Relaxed structures from a DFT study of interstitial Mg in Si2CN4 (Aea2)

They can include metastable forms and reference structures, such as a clean host or a free molecule. Learned potentials proposed many of the starting structures, and made any amorphous part.

A periodic cell (C24MgN96Si48, charge -2), relaxed in r2SCAN:
169
Lattice="0 -13.9259 0 0 0 -14.5487 10.9346 -6.963 -7.2743" pbc="T T T"
N 10.738 -8.13 -21.503
N 10.242 -17.13 -21.076
Si 7.665 -18.093 -19.384
Si 10.408 -16.745 -19.41
Si 8.732 -9.806 -19.407
N 10.729 -15.107 -19.155
C 10.927 -13.917 -19.175
N 8.342 -8.183 -19.131
C 8.188 -6.988 -19.148
N 8.033 -5.793 -19.098
N 10.245 -10.153 -18.659
N 6.151 -17.722 -18.634
N 8.898 -17.132 -18.644
N 7.524 -10.778 -18.643
Si 8.74 -16.765 -16.969
Si 7.667 -11.119 -16.962
Si 4.95 -9.784 -16.972
Si 10.404 -9.798 -16.986
Si 5.985 -4.145 -16.954
N 5.401 -8.168 -16.776
C 5.506 -6.97 -16.751
N 8.396 -15.13 -16.712
C 8.222 -13.937 -16.732
N 8.052 -12.744 -16.693
N 10.791 -8.17 -16.729
N 5.651 -5.775 -16.678
N 7.504 -17.702 -16.211
N 10.256 -17.138 -16.223
N 6.157 -10.756 -16.212
N 8.893 -10.151 -16.228
N 3.45 -10.105 -16.205
N 4.753 -3.188 -16.216
C 2.483 -6.951 -14.801
Si 7.65 -18.082 -14.535
Si 4.922 -16.754 -14.532
Si 10.413 -16.783 -14.544
Si 0.581 -11.079 -14.541
Si 5.977 -11.089 -14.522
Si 8.739 -9.804 -14.547
Si 3.305 -9.618 -14.523
Si 2.22 -4.236 -14.539
N 10.794 -15.152 -14.298
N 5.354 -15.129 -14.293
C 0.026 -13.907 -14.289
C 5.468 -13.926 -14.316
N 0.261 -12.723 -14.27
N 5.589 -12.726 -14.288
N 8.377 -8.173 -14.286
C 8.206 -6.981 -14.321
N 8.041 -5.787 -14.309
N 3.118 -7.99 -14.181
N 2.761 -5.78 -14.121
N 6.131 -17.752 -13.787
N 8.897 -17.136 -13.803
N 7.521 -10.77 -13.813
N 2.082 -10.661 -13.798
N 10.26 -10.167 -13.817
N 4.822 -10.078 -13.755
N 0.669 -3.786 -13.836
N 3.389 -3.123 -13.814
Mg 4.139 -6.758 -12.933
Si 0.534 -4.138 -12.163
Si 8.755 -16.767 -12.121
Si 7.676 -11.139 -12.134
Si 2.259 -11.04 -12.136
Si 10.393 -9.818 -12.13
Si 5.033 -9.681 -12.061
Si 6.024 -4.208 -12.085
Si 3.273 -2.792 -12.138
N 8.458 -15.131 -11.899
C 2.785 -13.878 -11.891
C 8.241 -13.949 -11.929
N 8.028 -12.768 -11.913
N 2.625 -12.681 -11.878
N 10.751 -8.18 -11.897
N 2.948 -15.074 -11.841
N 0.171 -5.763 -11.841
N 5.687 -5.838 -11.824
N 5.394 -8.073 -11.746
N 7.516 -17.656 -11.382
N 10.27 -17.138 -11.377
N 6.166 -10.813 -11.378
N 0.721 -10.717 -11.378
N 8.913 -10.221 -11.399
N 3.466 -10.08 -11.359
N 2.031 -3.737 -11.387
N 4.771 -3.215 -11.378
C 6.084 -7.013 -11.317
C 7.309 -7.086 -10.228
N 7.728 -8.287 -9.938
Si 7.637 -18.251 -9.754
Si 8.59 -9.672 -9.771
Si 4.95 -16.779 -9.703
Si 10.381 -16.771 -9.693
Si 0.56 -11.109 -9.713
Si 6.022 -11.136 -9.699
Si 3.301 -9.775 -9.685
N 7.768 -5.968 -9.716
Si 2.204 -4.133 -9.725
N 5.296 -15.144 -9.454
C 0.027 -13.94 -9.492
C 5.457 -13.95 -9.466
C 10.803 -13.91 -9.452
N 0.199 -12.746 -9.472
N 10.889 -12.701 -9.46
C 2.753 -6.962 -9.461
N 2.588 -5.768 -9.507
N 10.616 -15.107 -9.442
N 5.608 -12.755 -9.413
N 2.915 -8.153 -9.362
N 8.893 -17.286 -8.962
N 10.186 -10.019 -8.994
N 0.692 -3.796 -8.959
N 6.159 -17.725 -8.936
N 7.536 -10.816 -8.947
N 2.067 -10.749 -8.95
N 4.803 -10.164 -8.939
N 3.421 -3.191 -8.947
Si 8.725 -16.832 -7.314
Si 7.695 -11.162 -7.287
Si 2.221 -11.12 -7.276
Si 4.969 -9.815 -7.268
Si 10.386 -9.754 -7.304
Si 0.541 -4.166 -7.285
Si 5.997 -4.176 -7.278
Si 3.269 -2.847 -7.269
N 8.328 -15.191 -7.112
C 8.195 -13.991 -7.077
C 0.017 -6.995 -7.057
N 2.898 -15.143 -7
C 2.744 -13.948 -7.047
N 2.59 -12.753 -7.035
N 8.05 -12.795 -6.979
N 5.335 -8.192 -6.982
C 5.476 -6.995 -7.024
N 0.179 -5.8 -7.039
N 5.597 -5.796 -6.988
N 7.506 -17.755 -6.508
N 0.707 -10.776 -6.519
N 6.174 -10.799 -6.522
N 3.446 -10.17 -6.52
N 8.886 -10.166 -6.527
N 2.047 -3.808 -6.518
N 4.78 -3.203 -6.515
Si 4.923 -16.771 -4.838
Si 0.559 -11.134 -4.834
Si 6.013 -11.136 -4.846
Si 3.286 -9.802 -4.846
Si 2.193 -4.164 -4.832
N 5.301 -15.144 -4.582
C 5.468 -13.951 -4.602
N 0.223 -12.768 -4.581
N 5.635 -12.758 -4.561
N 2.924 -8.174 -4.599
C 2.742 -6.983 -4.61
N 2.564 -5.793 -4.587
C 0.011 -0.029 -4.621
N 2.073 -10.761 -4.088
N 4.797 -10.167 -4.1
N 0.685 -3.794 -4.1
N 3.412 -3.199 -4.085
Si 2.238 -11.08 -2.395
Si 0.447 -4.127 -2.414
Si 3.218 -2.843 -2.402
N 2.864 -15.123 -2.166
C 2.732 -13.922 -2.179
N 2.607 -12.721 -2.142
N 0.717 -10.715 -1.668
N 1.994 -3.818 -1.674

A periodic cell (C24MgN96Si48, charge -4), relaxed in r2SCAN:
169
Lattice="0 -13.9259 0 0 0 -14.5487 10.9346 -6.963 -7.2743" pbc="T T T"
N 10.233 -17.067 -21.074
Si 7.664 -18.075 -19.386
Si 10.391 -16.724 -19.412
Si 8.739 -9.784 -19.426
C 10.893 -13.894 -19.219
N 8.345 -8.157 -19.167
C 8.194 -6.961 -19.152
N 10.743 -15.088 -19.096
N 8.034 -5.769 -19.052
N 6.159 -17.691 -18.632
N 8.877 -17.089 -18.641
N 7.518 -10.732 -18.638
N 10.246 -10.122 -18.639
Si 8.72 -16.742 -16.965
Si 7.657 -11.088 -16.961
Si 4.935 -9.769 -16.956
Si 10.401 -9.781 -16.964
Si 5.992 -4.127 -16.959
N 8.338 -15.112 -16.701
C 8.185 -13.917 -16.737
N 8.033 -12.722 -16.714
N 5.361 -8.149 -16.695
N 10.757 -8.149 -16.686
C 5.475 -6.949 -16.727
C 10.886 -6.95 -16.738
N 5.61 -5.751 -16.695
N 7.509 -17.703 -16.205
N 10.235 -17.078 -16.207
N 6.151 -10.746 -16.195
N 3.429 -10.103 -16.198
N 8.89 -10.146 -16.204
N 4.805 -3.143 -16.191
Si 0.392 -11.212 -14.638
Si 7.667 -18.09 -14.525
Si 4.982 -16.799 -14.486
Si 10.375 -16.724 -14.522
Si 5.971 -11.102 -14.506
Si 3.208 -9.814 -14.507
Si 8.73 -9.795 -14.517
Si 2.195 -4.114 -14.549
N 8.164 -5.772 -14.356
N 10.725 -15.087 -14.27
C 5.497 -13.96 -14.275
N 5.64 -12.761 -14.293
N 2.768 -8.181 -14.253
N 8.352 -8.172 -14.262
C 2.639 -6.978 -14.294
C 8.237 -6.973 -14.323
N 2.468 -5.779 -14.299
N 5.363 -15.16 -14.205
N 8.863 -17.096 -13.775
N 1.973 -10.863 -13.846
N 7.513 -10.765 -13.78
N 4.742 -10.156 -13.767
N 10.25 -10.139 -13.777
N 0.703 -3.636 -13.815
N 3.453 -3.219 -13.777
N 6.173 -17.8 -13.744
Si 2.137 -11.191 -12.163
Si 0.523 -4.095 -12.173
Si 8.673 -16.8 -12.075
Si 7.698 -11.101 -12.089
Si 10.474 -9.806 -12.088
Si 4.918 -9.717 -12.054
Si 3.318 -2.892 -12.095
N 0.091 -5.734 -12.014
Si 6.012 -4.415 -12.042
C 2.666 -14.016 -11.884
C 8.207 -13.948 -11.873
N 2.363 -12.848 -11.881
N 8.165 -12.737 -11.864
N 10.902 -8.16 -11.852
N 2.961 -15.184 -11.812
N 8.252 -15.157 -11.833
N 5.632 -5.978 -11.836
N 5.144 -8.205 -11.566
N 10.229 -17.096 -11.38
N 6.158 -10.821 -11.391
N 0.652 -10.74 -11.376
N 3.386 -10.3 -11.395
N 8.914 -10.086 -11.354
N 2.04 -3.826 -11.38
N 4.823 -3.275 -11.371
N 7.558 -17.856 -11.311
C 5.519 -7.045 -11.038
Si 4.999 -16.851 -9.705
Si 10.376 -16.718 -9.704
Si 0.507 -11.092 -9.701
Si 6.008 -11.149 -9.712
Si 3.265 -9.847 -9.748
Si 2.205 -4.198 -9.706
Si 7.741 -18.245 -9.603
Si 8.752 -9.706 -9.642
N 10.653 -15.068 -9.5
C 5.51 -14.002 -9.474
N 0.071 -12.714 -9.453
N 2.79 -8.235 -9.484
C 2.669 -7.036 -9.502
N 5.351 -15.2 -9.447
N 5.668 -12.803 -9.444
N 2.476 -5.843 -9.44
N 8.342 -8.145 -9.153
N 8.102 -5.877 -9.102
N 2.029 -10.794 -8.957
N 7.518 -10.757 -8.963
N 4.764 -10.21 -8.96
N 10.28 -10.209 -8.996
N 0.693 -3.778 -8.955
N 3.452 -3.253 -8.969
N 6.181 -17.82 -8.918
N 8.876 -17.079 -8.949
Mg 6.287 -7.1 -8.936
C 8.82 -6.953 -8.785
C 10.116 -6.88 -7.779
N 10.557 -19.608 -7.506
Si 10.388 -9.637 -7.353
Si 8.698 -16.773 -7.269
Si 2.176 -11.123 -7.276
Si 7.662 -11.093 -7.282
Si 4.892 -9.737 -7.294
N 10.583 -7.998 -7.266
Si 0.553 -4.107 -7.265
Si 3.3 -2.829 -7.308
N 5.184 -8.085 -7.202
Si 5.942 -4.268 -7.233
N 2.972 -15.108 -7.147
C 2.701 -13.938 -7.101
N 5.524 -5.873 -7.085
N 8.286 -15.142 -6.977
C 8.127 -13.945 -7.031
N 2.421 -12.77 -7.005
N 7.956 -12.75 -7.02
C 0.002 -6.936 -7.028
N 0.2 -5.747 -7.013
C 4.866 -6.928 -6.618
N 7.489 -17.76 -6.507
N 0.666 -10.725 -6.526
N 6.159 -10.676 -6.524
N 3.426 -10.244 -6.54
N 8.915 -10.186 -6.528
N 2.034 -3.685 -6.542
N 4.803 -3.138 -6.532
C 3.678 -6.845 -5.459
N 3.256 -5.642 -5.15
Si 4.944 -16.73 -4.855
Si 5.994 -11.062 -4.857
Si 3.322 -9.61 -4.927
N 3.236 -7.963 -4.932
Si 2.385 -4.259 -4.926
Si 0.56 -11.047 -4.837
N 5.341 -15.099 -4.583
C 0.116 -13.919 -4.595
C 5.492 -13.904 -4.639
N 0.285 -12.719 -4.567
N 5.651 -12.709 -4.635
N 2.055 -10.546 -4.123
N 4.779 -10.14 -4.075
N 0.776 -3.892 -4.148
N 3.438 -3.122 -4.083
Si 2.208 -10.993 -2.467
Si 0.598 -4.155 -2.45
Si 3.294 -2.752 -2.414
N 2.587 -12.651 -2.32
C 2.765 -13.842 -2.247
C 0.044 -6.949 -2.2
N 2.965 -15.031 -2.14
N 0.363 -5.791 -2.107
N 0.719 -10.635 -1.708
N 2.086 -3.727 -1.673

A periodic cell (C24MgN96Si48, charge -3, atomic moments summing to 0.5 μB), relaxed in r2SCAN:
169
Lattice="0 -13.9259 0 0 0 -14.5487 10.9346 -6.963 -7.2743" pbc="T T T"
N 10.708 -8.131 -21.491
N 10.235 -17.142 -21.075
Si 7.661 -18.103 -19.386
Si 10.4 -16.752 -19.412
Si 8.73 -9.819 -19.406
N 10.705 -15.107 -19.163
C 10.916 -13.919 -19.181
N 8.339 -8.193 -19.136
C 8.18 -6.999 -19.148
N 8.018 -5.804 -19.087
N 10.245 -10.153 -18.651
N 6.151 -17.724 -18.63
N 8.894 -17.145 -18.64
N 7.522 -10.784 -18.632
Si 8.741 -16.779 -16.964
Si 7.665 -11.124 -16.951
Si 4.953 -9.781 -16.967
Si 10.405 -9.796 -16.979
Si 5.979 -4.141 -16.949
N 5.413 -8.165 -16.785
C 5.497 -6.964 -16.752
N 8.398 -15.14 -16.715
C 8.218 -13.948 -16.73
N 8.043 -12.756 -16.689
N 10.775 -8.163 -16.724
N 5.623 -5.767 -16.681
N 7.501 -17.709 -16.207
N 10.259 -17.145 -16.222
N 6.156 -10.759 -16.208
N 8.895 -10.158 -16.224
N 3.447 -10.089 -16.204
N 4.754 -3.178 -16.211
C 2.501 -6.939 -14.778
Si 7.645 -18.085 -14.523
Si 4.923 -16.751 -14.522
Si 10.413 -16.788 -14.543
Si 0.58 -11.084 -14.542
Si 5.971 -11.082 -14.512
Si 8.731 -9.808 -14.54
Si 3.307 -9.606 -14.512
Si 2.23 -4.238 -14.529
N 10.8 -15.155 -14.312
N 5.359 -15.125 -14.297
C 0.018 -13.913 -14.292
C 5.473 -13.923 -14.316
N 0.28 -12.734 -14.285
N 5.597 -12.724 -14.289
N 8.385 -8.174 -14.298
C 8.207 -6.982 -14.317
N 8.046 -5.788 -14.309
N 3.14 -7.977 -14.162
N 2.786 -5.771 -14.095
N 6.128 -17.746 -13.788
N 8.9 -17.135 -13.802
N 7.518 -10.775 -13.805
N 2.07 -10.647 -13.798
N 10.253 -10.167 -13.807
N 4.809 -10.091 -13.754
N 0.671 -3.786 -13.83
N 3.384 -3.107 -13.813
Mg 4.197 -6.765 -12.876
Si 0.536 -4.139 -12.159
Si 8.752 -16.766 -12.117
Si 7.668 -11.131 -12.12
Si 2.264 -11.031 -12.139
Si 10.389 -9.822 -12.116
Si 5.053 -9.644 -12.056
Si 6.014 -4.234 -12.071
Si 3.273 -2.783 -12.133
N 8.515 -15.116 -11.91
C 2.758 -13.876 -11.898
C 8.264 -13.941 -11.935
N 8.029 -12.764 -11.918
N 2.608 -12.679 -11.897
N 10.765 -8.185 -11.894
N 2.902 -15.074 -11.835
N 0.168 -5.767 -11.845
N 5.426 -8.078 -11.744
N 5.658 -5.811 -11.739
N 7.506 -17.627 -11.38
N 10.273 -17.145 -11.376
N 6.154 -10.829 -11.377
N 0.72 -10.711 -11.383
N 8.909 -10.216 -11.392
N 3.468 -10.085 -11.362
N 2.032 -3.741 -11.383
N 4.774 -3.175 -11.388
C 6.16 -7.014 -11.237
C 7.27 -7.087 -10.233
Si 7.643 -18.281 -9.765
Si 8.559 -9.651 -9.755
N 7.68 -8.3 -9.824
Si 4.949 -16.775 -9.71
Si 10.374 -16.784 -9.689
Si 0.569 -11.102 -9.72
Si 6.029 -11.139 -9.697
Si 3.314 -9.772 -9.693
N 7.825 -5.973 -9.713
Si 2.203 -4.142 -9.723
C 0.026 -13.934 -9.495
C 10.81 -13.924 -9.453
N 0.213 -12.743 -9.485
N 10.906 -12.716 -9.467
N 2.553 -5.779 -9.497
N 5.265 -15.138 -9.423
N 10.618 -15.12 -9.438
C 5.433 -13.945 -9.445
N 5.581 -12.751 -9.393
C 2.745 -6.969 -9.449
N 2.914 -8.158 -9.34
N 8.893 -17.293 -8.957
N 10.182 -10.027 -8.991
N 0.691 -3.795 -8.951
N 6.16 -17.711 -8.943
N 7.551 -10.871 -8.945
N 2.07 -10.744 -8.949
N 4.807 -10.17 -8.931
N 3.42 -3.203 -8.947
Si 8.719 -16.844 -7.318
Si 7.695 -11.184 -7.282
Si 2.226 -11.122 -7.279
Si 4.975 -9.816 -7.267
Si 10.382 -9.761 -7.307
Si 0.536 -4.163 -7.276
Si 5.998 -4.183 -7.297
Si 3.272 -2.855 -7.273
N 8.315 -15.204 -7.115
C 2.743 -13.955 -7.05
C 8.187 -14.006 -7.051
C 0.018 -6.997 -7.064
N 2.894 -15.151 -6.997
N 2.589 -12.76 -7.045
C 5.472 -7 -7.022
N 0.176 -5.801 -7.042
N 5.581 -5.799 -7.001
N 8.044 -12.812 -6.918
N 5.333 -8.196 -6.949
N 7.503 -17.767 -6.509
N 0.711 -10.776 -6.518
N 6.175 -10.804 -6.515
N 3.449 -10.176 -6.517
N 8.888 -10.186 -6.522
N 2.047 -3.813 -6.518
N 4.779 -3.214 -6.515
Si 4.923 -16.78 -4.842
Si 0.563 -11.139 -4.83
Si 6.013 -11.139 -4.84
Si 3.29 -9.803 -4.844
Si 2.187 -4.162 -4.829
N 5.293 -15.148 -4.584
C 5.463 -13.955 -4.599
N 0.237 -12.773 -4.589
N 5.631 -12.762 -4.551
N 2.93 -8.172 -4.604
C 2.746 -6.981 -4.614
N 2.564 -5.791 -4.59
C 0.018 -0.034 -4.621
N 2.077 -10.761 -4.085
N 4.8 -10.167 -4.095
N 0.683 -3.802 -4.089
N 3.412 -3.199 -4.085
Si 2.243 -11.076 -2.391
Si 0.444 -4.132 -2.401
Si 3.218 -2.846 -2.399
N 2.853 -15.124 -2.182
C 2.735 -13.921 -2.185
N 2.625 -12.718 -2.139
N 0.72 -10.722 -1.67
N 2 -3.822 -1.67

A periodic cell (C24MgN96Si48, charge -1, atomic moments summing to 0.6 μB), relaxed in r2SCAN:
169
Lattice="0 -13.9259 0 0 0 -14.5487 10.9346 -6.963 -7.2743" pbc="T T T"
N 10.726 -8.124 -21.507
N 10.237 -17.127 -21.081
Si 7.662 -18.095 -19.387
Si 10.396 -16.747 -19.413
Si 8.723 -9.804 -19.407
N 10.73 -15.105 -19.173
C 10.929 -13.915 -19.191
N 8.336 -8.182 -19.133
C 8.182 -6.987 -19.147
N 8.026 -5.793 -19.09
N 10.239 -10.15 -18.656
N 8.891 -17.127 -18.645
N 7.518 -10.779 -18.645
Si 8.738 -16.763 -16.969
Si 7.666 -11.119 -16.964
Si 4.954 -9.778 -16.98
Si 10.402 -9.793 -16.983
Si 5.984 -4.134 -16.96
N 5.372 -8.156 -16.752
N 8.389 -15.129 -16.715
C 8.211 -13.937 -16.73
N 8.038 -12.745 -16.686
N 10.786 -8.166 -16.728
C 5.491 -6.957 -16.746
N 5.617 -5.76 -16.668
N 7.5 -17.702 -16.214
N 10.255 -17.135 -16.226
N 6.152 -10.75 -16.216
N 8.89 -10.15 -16.231
N 3.441 -10.09 -16.211
N 4.754 -3.174 -16.218
Si 8.737 -9.804 -14.551
C 2.55 -6.929 -14.646
Si 7.655 -18.082 -14.538
Si 10.412 -16.78 -14.548
Si 4.932 -16.737 -14.538
Si 0.569 -11.08 -14.546
Si 5.983 -11.084 -14.528
Si 3.309 -9.678 -14.53
Si 2.2 -4.151 -14.548
N 10.789 -15.151 -14.296
N 5.354 -15.115 -14.288
C 0.025 -13.904 -14.292
C 5.458 -13.911 -14.312
N 0.278 -12.723 -14.274
N 5.563 -12.709 -14.282
N 8.37 -8.175 -14.288
C 8.2 -6.982 -14.319
N 8.024 -5.789 -14.301
N 3.106 -8.013 -14.199
N 2.739 -5.736 -14.141
N 6.128 -17.747 -13.794
N 8.895 -17.132 -13.804
N 7.519 -10.772 -13.813
N 2.07 -10.647 -13.794
N 10.257 -10.166 -13.819
N 4.822 -10.061 -13.762
N 0.663 -3.772 -13.836
N 3.399 -3.12 -13.81
Mg 4.181 -6.744 -12.916
Si 0.525 -4.125 -12.157
Si 8.758 -16.763 -12.124
Si 7.672 -11.141 -12.136
Si 2.253 -11.034 -12.127
Si 10.393 -9.816 -12.134
Si 5.031 -9.683 -12.057
Si 6.028 -4.185 -12.089
Si 3.274 -2.777 -12.129
N 8.474 -15.127 -11.884
C 8.234 -13.95 -11.923
C 2.784 -13.867 -11.897
N 8.001 -12.772 -11.912
N 2.633 -12.67 -11.887
N 10.747 -8.18 -11.888
N 0.196 -5.764 -11.876
N 2.938 -15.064 -11.85
N 5.371 -8.053 -11.779
N 5.671 -5.821 -11.828
N 7.517 -17.652 -11.385
N 10.273 -17.138 -11.379
N 6.161 -10.803 -11.379
N 0.716 -10.71 -11.383
N 8.915 -10.231 -11.403
N 3.459 -10.06 -11.367
N 2.034 -3.739 -11.397
N 4.772 -3.203 -11.378
C 6.074 -7.001 -11.332
C 7.304 -7.084 -10.245
N 7.715 -8.29 -9.966
Si 7.633 -18.251 -9.757
Si 8.58 -9.673 -9.781
Si 4.947 -16.771 -9.699
Si 10.373 -16.782 -9.698
Si 0.556 -11.108 -9.716
Si 6.017 -11.132 -9.697
Si 3.294 -9.769 -9.684
N 7.759 -5.968 -9.731
Si 2.203 -4.129 -9.727
N 5.296 -15.138 -9.453
C 0.023 -13.936 -9.495
C 5.456 -13.944 -9.466
C 10.812 -13.915 -9.452
N 0.197 -12.744 -9.481
C 2.752 -6.957 -9.464
N 2.594 -5.764 -9.535
N 10.636 -15.114 -9.43
N 5.605 -12.749 -9.416
N 2.909 -8.149 -9.358
N 8.892 -17.294 -8.961
N 2.063 -10.746 -8.954
N 10.179 -10.02 -8.997
N 0.69 -3.799 -8.964
N 3.418 -3.187 -8.95
N 6.156 -17.725 -8.942
N 7.533 -10.813 -8.949
N 4.798 -10.155 -8.945
Si 8.716 -16.832 -7.317
Si 7.687 -11.163 -7.288
Si 2.22 -11.121 -7.28
Si 4.966 -9.81 -7.272
Si 10.367 -9.744 -7.308
Si 0.538 -4.166 -7.288
Si 5.992 -4.176 -7.282
Si 3.266 -2.841 -7.271
N 8.323 -15.189 -7.133
C 8.191 -13.99 -7.084
C 0.013 -6.994 -7.059
N 2.889 -15.142 -6.996
C 2.741 -13.947 -7.047
N 2.592 -12.751 -7.039
N 8.055 -12.793 -6.976
N 5.341 -8.191 -6.981
C 5.473 -6.993 -7.025
N 0.177 -5.799 -7.043
N 5.585 -5.793 -6.992
N 7.503 -17.759 -6.512
N 0.705 -10.775 -6.525
N 6.167 -10.799 -6.525
N 3.441 -10.162 -6.527
N 8.879 -10.166 -6.529
N 2.046 -3.81 -6.524
N 4.779 -3.199 -6.521
Si 3.282 -9.796 -4.854
Si 4.925 -16.766 -4.847
Si 0.559 -11.137 -4.842
Si 6.007 -11.136 -4.849
Si 2.192 -4.161 -4.84
N 5.298 -15.141 -4.58
C 5.461 -13.948 -4.601
N 0.221 -12.768 -4.581
N 5.623 -12.754 -4.556
N 2.916 -8.17 -4.59
C 2.74 -6.978 -4.611
N 2.563 -5.787 -4.573
C 0.009 -0.029 -4.619
N 6.148 -17.722 -4.089
N 2.071 -10.756 -4.093
N 4.795 -10.156 -4.103
N 0.683 -3.797 -4.1
N 3.411 -3.192 -4.093
Si 2.231 -11.082 -2.407
Si 0.445 -4.114 -2.419
Si 3.228 -2.823 -2.418
N 2.858 -15.113 -2.167
C 2.737 -13.911 -2.178
N 2.622 -12.71 -2.131
N 0.033 -5.75 -2.147
N 0.718 -10.711 -1.67
N 1.999 -3.798 -1.681

A periodic cell (C24MgN96Si48, charge +1, atomic moments summing to 0.5 μB), relaxed in r2SCAN:
169
Lattice="0 -13.9259 0 0 0 -14.5487 10.9346 -6.963 -7.2743" pbc="T T T"
C 10.915 -20.87 -21.587
N 10.813 -8.145 -21.512
N 10.225 -17.068 -21.075
Si 7.663 -18.076 -19.405
Si 10.372 -16.71 -19.396
Si 8.722 -9.775 -19.385
C 8.203 -6.961 -19.155
N 10.724 -15.079 -19.139
N 8.347 -8.156 -19.113
N 8.064 -5.764 -19.136
N 8.863 -17.089 -18.652
N 7.503 -10.745 -18.639
N 10.24 -10.134 -18.641
Si 8.691 -16.758 -16.972
Si 7.667 -11.144 -16.971
Si 10.383 -9.761 -16.965
Si 5.985 -4.207 -16.995
Si 4.948 -9.846 -16.934
C 10.909 -20.858 -16.731
N 8.266 -15.156 -16.67
C 8.185 -13.955 -16.736
N 8.118 -12.752 -16.741
N 10.734 -8.126 -16.716
C 5.485 -7.034 -16.724
N 5.595 -5.832 -16.741
N 5.379 -8.234 -16.644
N 7.503 -17.78 -16.241
N 10.217 -17.073 -16.219
N 6.14 -10.874 -16.201
N 3.412 -10.169 -16.209
N 8.873 -10.154 -16.217
N 4.787 -3.214 -16.244
Si 7.672 -18.148 -14.572
Si 4.966 -16.804 -14.572
C 5.508 -14.043 -14.618
Si 0.494 -11.083 -14.561
Si 2.189 -4.188 -14.571
Si 10.35 -16.703 -14.545
Si 5.998 -11.302 -14.519
Si 3.283 -9.831 -14.53
Si 8.7 -9.829 -14.538
C 10.886 -13.887 -14.305
N 0.088 -12.706 -14.322
C 2.761 -7.008 -14.302
C 8.191 -7.026 -14.302
N 2.529 -5.824 -14.324
N 8.129 -5.821 -14.296
N 10.63 -15.066 -14.233
N 2.999 -8.19 -14.217
N 8.256 -8.228 -14.237
N 5.437 -15.243 -14.093
N 5.72 -12.917 -14.05
N 8.841 -17.122 -13.807
N 2.014 -10.757 -13.798
N 7.521 -10.846 -13.78
N 4.778 -10.289 -13.787
N 10.236 -10.126 -13.799
N 6.137 -3.942 -13.82
N 0.687 -3.793 -13.799
N 3.425 -3.234 -13.826
Si 3.286 -2.829 -12.178
Si 8.661 -16.78 -12.14
Mg 5.663 -15.058 -12.072
Si 2.147 -11.111 -12.126
Si 7.698 -11.141 -12.104
Si 4.943 -9.912 -12.127
Si 10.393 -9.731 -12.131
Si 6.002 -4.308 -12.15
Si 0.534 -4.12 -12.118
C 10.863 -20.815 -11.893
N 7.927 -15.191 -11.923
N 3.321 -15.038 -11.942
C 8.131 -13.971 -11.885
C 2.813 -13.919 -11.944
N 2.412 -12.794 -11.886
N 5.354 -8.287 -11.858
N 10.719 -8.088 -11.886
C 5.454 -7.089 -11.86
C 0.021 -6.934 -11.862
N 8.167 -12.78 -11.779
N 5.548 -5.883 -11.79
N 0.265 -5.753 -11.796
N 7.503 -17.817 -11.383
N 10.198 -16.997 -11.39
N 0.659 -10.714 -11.365
N 3.425 -10.234 -11.363
N 8.886 -10.139 -11.367
N 2.043 -3.673 -11.373
N 4.843 -3.19 -11.439
N 6.163 -10.872 -11.341
N 5.448 -15.093 -9.861
Si 7.668 -18.095 -9.685
Si 4.955 -16.763 -9.729
Si 10.37 -16.693 -9.697
Si 0.508 -11.072 -9.683
Si 3.255 -9.764 -9.709
Si 8.734 -9.779 -9.687
Si 2.207 -4.088 -9.704
Si 6.004 -11.092 -9.645
C 5.526 -13.914 -9.513
C 10.887 -13.877 -9.468
N 2.922 -8.109 -9.548
C 2.769 -6.912 -9.534
N 2.63 -5.712 -9.48
N 10.692 -15.066 -9.405
N 0.16 -12.704 -9.417
N 8.318 -8.166 -9.431
C 8.169 -6.973 -9.421
N 5.633 -12.746 -9.287
N 8.01 -5.78 -9.346
N 8.861 -17.092 -8.958
N 0.698 -3.74 -8.95
N 3.442 -3.103 -8.972
N 6.151 -17.688 -8.947
N 7.524 -10.757 -8.929
N 2.023 -10.69 -8.935
N 4.767 -10.132 -8.941
N 10.252 -10.103 -8.943
Si 8.706 -16.729 -7.277
Si 2.173 -11.046 -7.255
Si 4.927 -9.763 -7.257
Si 10.412 -9.762 -7.262
Si 0.537 -4.109 -7.277
Si 5.984 -4.13 -7.265
Si 3.276 -2.762 -7.276
Si 7.674 -11.092 -7.242
N 2.953 -15.049 -7.059
N 8.286 -15.111 -7.041
C 2.727 -13.864 -7.046
C 8.175 -13.911 -7.024
N 2.514 -12.68 -6.987
N 8.051 -12.713 -6.957
N 5.311 -8.139 -7.023
C 5.447 -6.942 -7.045
N 0.198 -5.745 -7.036
N 5.58 -5.745 -7.014
N 7.504 -17.715 -6.532
N 0.657 -10.674 -6.52
N 6.148 -10.731 -6.514
N 3.411 -10.103 -6.509
N 8.892 -10.117 -6.517
N 2.05 -3.723 -6.537
N 4.784 -3.138 -6.53
Si 2.198 -4.103 -4.86
Si 4.941 -16.735 -4.841
Si 5.987 -11.104 -4.837
Si 0.489 -11.038 -4.848
Si 3.258 -9.751 -4.825
N 5.343 -15.124 -4.561
C 5.483 -13.928 -4.602
N 0.06 -12.653 -4.568
N 5.628 -12.732 -4.592
N 2.921 -8.118 -4.555
C 2.732 -6.927 -4.611
N 2.539 -5.737 -4.612
N 6.139 -17.744 -4.116
N 2.008 -10.701 -4.095
N 4.763 -10.155 -4.075
N 0.688 -3.717 -4.108
N 3.42 -3.154 -4.103
Si 2.171 -11.099 -2.426
Si 0.529 -4.103 -2.44
Si 3.272 -2.811 -2.421
C 2.712 -13.926 -2.183
N 2.498 -12.738 -2.19
N 0.127 -5.724 -2.203
N 2.912 -15.115 -2.119
N 0.658 -10.704 -1.685
N 2.046 -3.788 -1.688
